Relaxed structures: Ni3AgAl4

In Ni3AgAl4, one Ni atom in 12 (site 1 of 2) was replaced by Fe or Co. All runs used one cell of 32 atoms, in which the atoms and the lattice relaxed.

Ni3AgAl4 (P4/mmm), relaxed in r2SCAN:
{"group": "P4/mmm", "cell": {"a": 2.88, "c": 12.374}, "sites": [["Ag", "1c", 0.5, 0.5, 0], ["Al", "2g", 0, 0, 0.1573], ["Al", "2g", 0, 0, 0.3853], ["Ni", "1d", 0.5, 0.5, 0.5], ["Ni", "2h", 0.5, 0.5, 0.2694]]}

Ni3AgAl4 (P4/mmm), relaxed in PBEsol:
{"group": "P4/mmm", "cell": {"a": 2.883, "c": 12.278}, "sites": [["Ag", "1c", 0.5, 0.5, 0], ["Al", "2g", 0, 0, 0.1554], ["Al", "2g", 0, 0, 0.3848], ["Ni", "1d", 0.5, 0.5, 0.5], ["Ni", "2h", 0.5, 0.5, 0.2681]]}

Ni3AgAl4 (P4/mmm), relaxed in HSE06:
{"group": "P4/mmm", "cell": {"a": 2.894, "c": 12.322}, "sites": [["Ag", "1c", 0.5, 0.5, 0], ["Al", "2g", 0, 0, 0.1584], ["Al", "2g", 0, 0, 0.3854], ["Ni", "1d", 0.5, 0.5, 0.5], ["Ni", "2h", 0.5, 0.5, 0.269]]}

Fe substituting for Ni (site 1 of 2) in Ni3AgAl4 (P4/mmm), 1 in 12, spin-polarized, relaxed in r2SCAN:
{"group": "I4mm", "cell": {"a": 5.759, "c": 24.801}, "sites": [["Ag", "2a", 0, 0, 0.2525], ["Ag", "2a", 0, 0, 0.7507], ["Ag", "4b", 0, 0.5, 0.2484], ["Al", "8c", 0.2481, 0.2481, 0.4426], ["Al", "8c", 0.2488, 0.2488, 0.8288], ["Al", "8c", 0.249, 0.249, 0.1712], ["Al", "8c", 0.2499, 0.2499, 0.0574], ["Fe", "2a", 0, 0, 0.3828], ["Ni", "2a", 0, 0, 0.114], ["Ni", "2a", 0, 0, 0.5005], ["Ni", "2a", 0, 0, 0.6152], ["Ni", "2a", 0, 0, 0.8856], ["Ni", "2a", 0, 0, 0.9992], ["Ni", "4b", 0, 0.5, 0.0007], ["Ni", "4b", 0, 0.5, 0.1156], ["Ni", "4b", 0, 0.5, 0.3851]]}

Fe substituting for Ni (site 1 of 2) in Ni3AgAl4 (P4/mmm), 1 in 12, spin-polarized, relaxed in PBEsol:
{"group": "I4mm", "cell": {"a": 5.75, "c": 24.684}, "sites": [["Ag", "2a", 0, 0, 0.2525], ["Ag", "2a", 0, 0, 0.7511], ["Ag", "4b", 0, 0.5, 0.2482], ["Al", "8c", 0.248, 0.248, 0.4423], ["Al", "8c", 0.249, 0.249, 0.1721], ["Al", "8c", 0.2497, 0.2497, 0.828], ["Al", "8c", 0.25, 0.25, 0.5576], ["Fe", "2a", 0, 0, 0.3826], ["Ni", "2a", 0, 0, 0.1143], ["Ni", "2a", 0, 0, 0.4999], ["Ni", "2a", 0, 0, 0.6157], ["Ni", "2a", 0, 0, 0.8848], ["Ni", "2a", 0, 0, 0.999], ["Ni", "4b", 0, 0.5, 0.0008], ["Ni", "4b", 0, 0.5, 0.1163], ["Ni", "4b", 0, 0.5, 0.3847]]}

Co substituting for Ni (site 1 of 2) in Ni3AgAl4 (P4/mmm), 1 in 12, relaxed in r2SCAN:
{"group": "I4mm", "cell": {"a": 5.745, "c": 24.832}, "sites": [["Ag", "2a", 0, 0, 0.2511], ["Ag", "2a", 0, 0, 0.7507], ["Ag", "4b", 0, 0.5, 0.2492], ["Al", "8c", 0.2488, 0.2488, 0.4425], ["Al", "8c", 0.2493, 0.2493, 0.329], ["Al", "8c", 0.2496, 0.2496, 0.1713], ["Al", "8c", 0.2499, 0.2499, 0.0572], ["Co", "2a", 0, 0, 0.384], ["Ni", "2a", 0, 0, 0.1146], ["Ni", "2a", 0, 0, 0.4997], ["Ni", "2a", 0, 0, 0.6152], ["Ni", "2a", 0, 0, 0.8848], ["Ni", "2a", 0, 0, 0.9995], ["Ni", "4b", 0, 0.5, 0.0003], ["Ni", "4b", 0, 0.5, 0.1155], ["Ni", "4b", 0, 0.5, 0.3851]]}

Co substituting for Ni (site 1 of 2) in Ni3AgAl4 (P4/mmm), 1 in 12, relaxed in PBEsol:
{"group": "I4mm", "cell": {"a": 5.749, "c": 24.656}, "sites": [["Ag", "2a", 0, 0, 0.2512], ["Ag", "2a", 0, 0, 0.7508], ["Ag", "4b", 0, 0.5, 0.2492], ["Al", "8c", 0.2485, 0.2485, 0.4422], ["Al", "8c", 0.2493, 0.2493, 0.3281], ["Al", "8c", 0.2495, 0.2495, 0.1722], ["Al", "8c", 0.2499, 0.2499, 0.0575], ["Co", "2a", 0, 0, 0.3833], ["Ni", "2a", 0, 0, 0.1151], ["Ni", "2a", 0, 0, 0.4997], ["Ni", "2a", 0, 0, 0.6158], ["Ni", "2a", 0, 0, 0.8843], ["Ni", "2a", 0, 0, 0.9994], ["Ni", "4b", 0, 0.5, 0.0003], ["Ni", "4b", 0, 0.5, 0.1161], ["Ni", "4b", 0, 0.5, 0.3846]]}

Co substituting for Ni (site 1 of 2) in Ni3AgAl4 (P4/mmm), 1 in 12, relaxed in HSE06:
{"group": "I4mm", "cell": {"a": 5.755, "c": 24.852}, "sites": [["Ag", "2a", 0, 0, 0.2513], ["Ag", "2a", 0, 0, 0.7511], ["Ag", "4b", 0, 0.5, 0.2487], ["Al", "8c", 0.2485, 0.2485, 0.4426], ["Al", "8c", 0.2488, 0.2488, 0.3297], ["Al", "8c", 0.2497, 0.2497, 0.1705], ["Al", "8c", 0.2498, 0.2498, 0.0572], ["Co", "2a", 0, 0, 0.384], ["Ni", "2a", 0, 0, 0.1144], ["Ni", "2a", 0, 0, 0.4995], ["Ni", "2a", 0, 0, 0.6149], ["Ni", "2a", 0, 0, 0.8846], ["Ni", "2a", 0, 0, 0.9993], ["Ni", "4b", 0, 0.5, 0.0005], ["Ni", "4b", 0, 0.5, 0.1157], ["Ni", "4b", 0, 0.5, 0.3853]]}
